Crystal record: CrRu3Zn2 (P4/mmm)

CrRu3Zn2 was modelled from CrRh3Zn2 (P4/mmm) by replacing Rh by Ru.

VASP relaxed the cell in PBEsol, with PBE PAW potentials (Cr_pv, Zn, Ru_pv), a 500 eV cutoff, Gaussian smearing of 0.1 eV. That geometry also served for r2SCAN (VASP) and SCAN+rVV10 (VASP). A copy was also relaxed with the machine-learned potential MACE-MPA-0.

Computing times, on virtual CPUs of a shared Intel Xeon server
Method | k-points | One run
PBEsol (VASP) | 12×12×4 | not given
r2SCAN (VASP) | 12×12×4 | not given
SCAN+rVV10 (VASP) | 12×12×4 | not given
MACE-MPA-0 | n/a | under 1 s on 1 CPU
PBEsol+DMFT (w2dynamics) | 12×12×4 | 9.5 min on 8 CPUs
One run is the wall time to compute the 6-atom cell from scratch, at fixed geometry with those k-points, plus any analysis of its bands, orbitals and charges, which differs between methods. DMFT's k-points and times are for primitive cells, which can have fewer atoms, and one run covers its bands and all the iterations of its loop.

SCAN+rVV10 is the meta-GGA SCAN with nonlocal correlation for dispersion forces. The density of states is a broadened average over interpolated bands, and can be 20% or more from the value at the Fermi level itself. Bulk CrRu3Zn2 (CrRu3Zn2) was computed with parallel spins. At its relaxed geometry under PBEsol, the lower of two antiparallel starts ends within 15 meV per magnetic atom, so the true order is left open.

Property | Method and value
Formation energy (eV/atom) | PBEsol gives 0.090, MACE-MPA-0 gives 0.056
Spin moment per atom (μB) | PBEsol gives 0.11, r2SCAN gives 0.37, SCAN+rVV10 gives 0.36
Volume per atom (Å³) | PBEsol gives 12.97, MACE-MPA-0 gives 13.47
Bulk modulus (GPa) | MACE-MPA-0 gives 191
Density of states within 0.4 eV of E_F (states/eV per atom) | PBEsol gives 1.07, r2SCAN gives 0.91, SCAN+rVV10 gives 0.87

It has no band gap in PBEsol, and the states at the Fermi level are mainly Ru d and Cr d. Dynamical mean-field theory (PBEsol+DMFT in w2dynamics; U = 4.5 eV and J = 0.7 eV on Cr d; U = 4.7 eV and J = 0.62 eV on Ru d) describes the paramagnet at 600 K. Such results depend on U and J. The paramagnet is a Fermi liquid. It has a mass enhancement of 1.4 and no large unscreened d moment.

At 0 K, MACE-MPA-0 finds it unstable, with imaginary vibration in a supercell of 24 atoms (down to 68i cm⁻¹). In PBEsol it is unstable against its elements.

The crystal is tetragonal (P4/mmm). Its primitive cell in fractional coordinates:
a, b, c = 2.92, 2.92, 9.121 Å; α, β, γ = 90°, 90°, 90°
Cr 0 0 0
Zn 0 0 0.3334
Zn 0 0 0.6666
Ru 0.5 0.5 0.5
Ru 0.5 0.5 0.1572
Ru 0.5 0.5 0.8428